Relaxed structures: Ga2PAs

In Ga2PAs, every P atom was replaced by N or Sb. Each began in the structure of Ga2PAs, and the atoms and the lattice relaxed within its symmetry.

Ga2NAs (F-43m), relaxed in PBEsol:
{"group": "F-43m", "cell": {"a": 10.281}, "sites": [["As", "16e", 0.121, 0.121, 0.621], ["Ga", "4c", 0.25, 0.25, 0.25], ["Ga", "4d", 0.25, 0.25, 0.75], ["Ga", "24f", 0, 0, 0.2191], ["N", "16e", 0.1168, 0.1168, 0.1168]]}

Ga2SbAs (F-43m), relaxed in PBEsol:
{"group": "F-43m", "cell": {"a": 11.789}, "sites": [["As", "16e", 0.1246, 0.1246, 0.6246], ["Ga", "4c", 0.25, 0.25, 0.25], ["Ga", "4d", 0.25, 0.25, 0.75], ["Ga", "24f", 0, 0, 0.2598], ["Sb", "16e", 0.1246, 0.1246, 0.1246]]}
